Relaxed structures: La2Ni4InGa3

One point defect at a time was put into La2Ni4InGa3: La-on-Ga antisite (4-fold site); Ga-on-La antisite; La interstitial. The perfect cell has 30 atoms. Its lattice was held, and the atoms relaxed.

La2Ni4InGa3 (P-4m2), relaxed in r2SCAN:
{"group": "P-4m2", "cell": {"a": 4.31, "c": 9.741}, "sites": [["Ga", "1d", 0, 0, 0.5], ["Ga", "2g", 0, 0.5, 0.1126], ["In", "1c", 0.5, 0.5, 0.5], ["La", "2g", 0, 0.5, 0.7645], ["Ni", "1a", 0, 0, 0], ["Ni", "1b", 0.5, 0.5, 0], ["Ni", "2g", 0, 0.5, 0.3578]]}

La2Ni4InGa3 (P-4m2), relaxed in PBEsol:
{"group": "P-4m2", "cell": {"a": 4.272, "c": 9.664}, "sites": [["Ga", "1d", 0, 0, 0.5], ["Ga", "2g", 0, 0.5, 0.1136], ["In", "1c", 0.5, 0.5, 0.5], ["La", "2g", 0, 0.5, 0.7651], ["Ni", "1a", 0, 0, 0], ["Ni", "1b", 0.5, 0.5, 0], ["Ni", "2g", 0, 0.5, 0.358]]}

A neutral La-on-Ga antisite (4-fold site) in La2Ni4InGa3 (P-4m2), 30-atom cell, relaxed in r2SCAN:
{"group": "C222", "cell": {"a": 6.095, "b": 18.285, "c": 9.741}, "sites": [["Ga", "4h", 0, 0.3274, 0.5], ["Ga", "4k", 0.25, 0.25, 0.0962], ["Ga", "8l", 0.2414, 0.0781, 0.8798], ["In", "2c", 0, 0.5, 0.5], ["In", "4h", 0, 0.1743, 0.5], ["La", "2d", 0, 0, 0.5], ["La", "4k", 0.25, 0.25, 0.7706], ["La", "8l", 0.237, 0.4101, 0.2286], ["Ni", "2a", 0, 0, 0], ["Ni", "2b", 0, 0.5, 0], ["Ni", "4g", 0, 0.1593, 0], ["Ni", "4g", 0, 0.3451, 0], ["Ni", "4k", 0.25, 0.25, 0.3414], ["Ni", "8l", 0.23, 0.4064, 0.6416]]}

A neutral La-on-Ga antisite (4-fold site) in La2Ni4InGa3 (P-4m2), 30-atom cell, relaxed in PBEsol:
{"group": "C222", "cell": {"a": 6.042, "b": 18.125, "c": 9.664}, "sites": [["Ga", "4h", 0, 0.3272, 0.5], ["Ga", "4k", 0.25, 0.25, 0.0961], ["Ga", "8l", 0.2426, 0.078, 0.8789], ["In", "2c", 0, 0.5, 0.5], ["In", "4h", 0, 0.1741, 0.5], ["La", "2d", 0, 0, 0.5], ["La", "4k", 0.25, 0.25, 0.7711], ["La", "8l", 0.238, 0.4101, 0.2294], ["Ni", "2a", 0, 0, 0], ["Ni", "2b", 0, 0.5, 0], ["Ni", "4g", 0, 0.1588, 0], ["Ni", "4g", 0, 0.3446, 0], ["Ni", "4k", 0.25, 0.25, 0.3411], ["Ni", "8l", 0.2307, 0.4066, 0.6408]]}

A neutral Ga-on-La antisite in La2Ni4InGa3 (P-4m2), 30-atom cell, relaxed in r2SCAN:
30
Lattice="4.3098 4.3098 0 -4.3098 8.6196 0 0 0 9.7412" pbc="T T T"
Ni -2.155 6.465 0.003
Ni 0 8.62 0.004
Ni -0.02 0.128 0.101
Ni 2.028 2.176 0.095
Ni 0.02 4.182 0.101
Ni 2.282 6.444 0.095
Ga -2.15 4.301 1.136
Ga -2.159 8.629 1.136
Ga 2.155 4.31 1.227
Ga 0 2.155 1.533
La -0.025 6.481 2.299
La 0.025 10.758 2.299
Ni -2.151 4.348 3.5
Ni -2.158 8.581 3.5
Ni 2.155 4.31 3.591
In 2.182 6.5 4.819
In -2.182 10.739 4.819
Ga -0.009 4.318 4.879
In -2.155 6.465 4.913
Ga -4.301 8.611 4.879
Ga 0 8.62 4.873
Ni 0 2.155 6.154
Ni 0.019 6.51 6.286
Ni -0.019 10.729 6.286
La 2.155 4.31 7.455
La -2.141 8.608 7.504
La 2.141 8.631 7.504
Ga 0 2.155 8.477
Ga 0.075 6.39 8.713
Ga -0.075 10.85 8.713

A neutral Ga-on-La antisite in La2Ni4InGa3 (P-4m2), 30-atom cell, relaxed in PBEsol:
30
Lattice="4.2721 4.2721 0 -4.2721 8.5443 0 0 0 9.6638" pbc="T T T"
Ni 0.007 0.151 0.109
Ni 1.986 2.13 0.102
Ni -0.007 4.121 0.109
Ni 2.286 6.414 0.102
Ga -2.112 8.526 1.125
Ga 2.112 8.562 1.125
Ga 2.136 4.272 1.159
Ga 0 2.136 1.729
La -0.014 6.412 2.271
La 0.014 10.676 2.271
Ni -2.108 4.294 3.462
Ni 2.136 4.272 3.5
Ni -2.165 8.523 3.462
In 2.103 2.119 4.777
Ga 0.003 4.273 4.836
Ga 4.269 4.271 4.836
In 2.169 6.426 4.777
Ga 0 8.544 4.816
In -2.136 6.408 4.861
Ni 0 2.136 6.128
Ni 0.025 6.446 6.236
Ni -0.025 10.643 6.236
La 2.136 4.272 7.4
La -2.122 8.536 7.435
La 2.122 8.552 7.435
Ga 0 2.136 8.425
Ga 0.086 6.319 8.644
Ga -0.086 10.769 8.644
Ni -2.136 6.408 9.642
Ni 0 8.544 9.64

A neutral La interstitial in La2Ni4InGa3 (P-4m2), 30-atom cell, relaxed in r2SCAN:
31
Lattice="4.3098 4.3098 0 -4.3098 8.6196 0 0 0 9.7412" pbc="T T T"
Ni 0.11 4.118 0.014
Ni 0.138 8.577 0.025
Ni -0.732 6.291 0.131
Ni 1.573 2.052 0.26
Ga 2.245 4.301 0.948
Ga -2.076 4.384 1.1
Ga -2.063 8.485 1.174
La -0.122 2.112 2.217
La -0.237 10.733 2.373
La 0.08 6.5 2.499
Ni 2.033 4.33 3.342
Ni 2.068 8.539 3.442
Ni -2.277 8.652 3.573
Ga -0.086 4.212 4.712
Ga 4.043 4.363 4.697
In -2.311 6.39 4.693
In 1.872 2.232 4.857
In 2.215 6.47 4.862
Ga -0.141 8.622 4.95
Ni -0.086 6.358 5.816
Ni -0.196 10.831 5.906
Ni -0.11 2.19 6.359
La -2.835 8.417 7.138
La -1.964 4.456 7.359
La 1.697 4.59 7.422
Ga -0.135 7.197 7.888
La -1.115 10.606 8.253
Ga -0.382 2.049 8.663
Ga -2.939 6.459 9.554
Ni 1.678 6.539 9.659
Ni -4.144 8.578 9.676

A neutral La interstitial in La2Ni4InGa3 (P-4m2), 30-atom cell, relaxed in PBEsol:
31
Lattice="4.2721 4.2721 0 -4.2721 8.5443 0 0 0 9.6638" pbc="T T T"
Ni 0.118 4.099 0.008
Ni 0.114 8.531 0.033
Ni -0.746 6.256 0.143
Ni 1.567 2.028 0.294
Ga 2.24 4.278 0.938
Ga -2.055 4.344 1.095
Ga -2.051 8.379 1.166
La -0.126 2.097 2.21
La -0.23 10.623 2.343
La 0.1 6.436 2.487
Ni 2.016 4.291 3.304
Ni 2.028 8.454 3.423
Ni -2.256 8.586 3.529
Ga 4.026 4.313 4.646
In -2.284 6.345 4.647
Ga -0.083 4.161 4.667
In 1.878 2.214 4.811
In 2.206 6.399 4.838
Ga -0.136 8.535 4.911
Ni -0.082 6.275 5.774
Ni -0.175 10.729 5.883
Ni -0.084 2.164 6.322
La -2.81 8.356 7.086
La -1.935 4.422 7.295
La 1.681 4.552 7.371
Ga -0.138 7.169 7.818
La -1.144 10.532 8.168
Ga -0.391 2.038 8.613
Ga -2.943 6.388 9.436
Ni 1.644 6.487 9.579
Ni -4.113 8.494 9.586
